Hg2BeTe3 (Imm2)

This crystal was built from Hg2ZnTe3 (Imm2; itself made from HgTe by substitution) by replacing Zn by Be.

PBE: plane-wave DFT (ABINIT), gave the structure
PET-OMat-S: machine-learned potential, relaxed for itself

Computing times, on virtual CPUs of a shared server
Method | k-points | One run
PBE (ABINIT) | 5×5×5 | 2.3 min on 12 CPUs
PET-OMat-S | n/a | under 1 s on 1 CPU
One run is the wall time to compute the 6-atom cell from scratch, at fixed geometry with those k-points, plus any analysis of its bands, orbitals and charges, which differs between methods.

data_Hg2BeTe3
_symmetry_space_group_name_H-M 'Imm2'
_symmetry_Int_Tables_number 44
_cell_length_a 4.432
_cell_length_b 13.306
_cell_length_c 6.398
_cell_angle_alpha 90
_cell_angle_beta 90
_cell_angle_gamma 90
loop_
_atom_site_label
_atom_site_fract_x
_atom_site_fract_y
_atom_site_fract_z
Be1 0 0 0.9961
Te1 0.5 0 0.1974
Te2 0 0.1513 0.7801
Hg1 0 0.3408 0.9981

Be has 4 Te at 2.44 to 2.56 Å; Hg has 4 Te at 2.86 to 2.88 Å.

At 0 K, PET-OMat-S finds no imaginary vibration in a supercell of 24 atoms.

Method | Formation energy (eV/atom) | Volume per atom (Å³) | Bulk modulus (GPa)
PBE | −0.190 | 31.44 | n/a
PET-OMat-S | −0.199 | 31.42 | 39